Computed properties of Zr3Zn (Pmmm)

The starting structure is a calculated one from the Alexandria database (agm003165934).

How was it computed?
The geometry is from PBEsol (our DFT code, 420 eV cutoff) under symmetry constraints. Values from the hybrid HSE06 (our DFT code) follow a separate relaxation.

Computing times, on virtual CPUs of a shared AMD EPYC server
Method | k-points | One run
PBEsol (our DFT code) | 11×9×5 | 17 s on 1 CPU
r2SCAN (our DFT code) | 11×9×5 | 28 s on 1 CPU
r2SCAN-L (VASP) | 11×9×5 | not given
HSE06 (our DFT code) | 9×7×4 | 44 s on 2 CPUs
HISS (our DFT code) | 9×7×4 | 1.7 min on 2 CPUs
One run is the wall time to compute the 4-atom cell from scratch, at fixed geometry with those k-points, plus any analysis of its bands, orbitals and charges, which differs between methods.

The plasma energy is the unscreened one, from the bands' slopes on the Fermi surface, which was sampled on a fine grid of its own, and not on the k-mesh. It is not the plasmon's energy, which is shifted by transitions between bands. Among metals that have been measured, Drude fits to optical data mostly come within 10% of such values for simple and noble metals. They are up to about 40% lower for transition metals and their compounds, and lower still for strongly correlated ones. The mean over directions is a root mean square. The resistivity is only the part that phonons cause in a perfect, ordered crystal, by the Boltzmann equation with harmonic phonons and no thermal expansion. In tests, half of 74 compounds measured 1.1 to 2 times r2SCAN's value, or 1.2 to 2.1 times PBEsol's, in part from their defects. A quarter measured more, carbides often several times as much, and a few about a third less than was computed. With a mean free path under about 3 nm a real metal's resistivity begins to saturate. That is left out, and may be why PBEsol puts titanium's and vanadium's about 25% high. The mean over directions is the inverse of the mean conductivity, and is near a polycrystal's value. HSE06 tends to make a metal's bands too wide and its moments too large, so a GGA is often nearer to measurement.

Where are the atoms?
The crystal is orthorhombic (Pmmm). Its primitive cell in extended XYZ format, in Å:
4
Lattice="3.1223 0 0 0 3.8384 0 0 0 6.6141" pbc="T T T"
Zn 0 0 3.307
Zr 0 0 0
Zr 1.561 1.919 1.767
Zr 1.561 1.919 4.848

What does the calculation predict?
Method | Formation energy (eV/atom) | Volume per atom (Å³) | Resistivity from phonons at 300 K (mean over directions), in μΩ cm | Drude plasma energy (mean over directions), in eV
PBEsol | −0.128 | 19.82 | 45.5 | 4.25
HSE06 | −0.049 | 20.76 | n/a | n/a

It has no band gap in PBEsol, and the states at the Fermi level are mainly Zr d. It has none in HSE06 or HISS either.

What is known of its stability?
At 0 K, PBEsol finds no imaginary vibration in a supercell of 128 atoms, though r2SCAN in our DFT code finds an imaginary vibration in a supercell of 128 atoms, which may only come from too few k-points.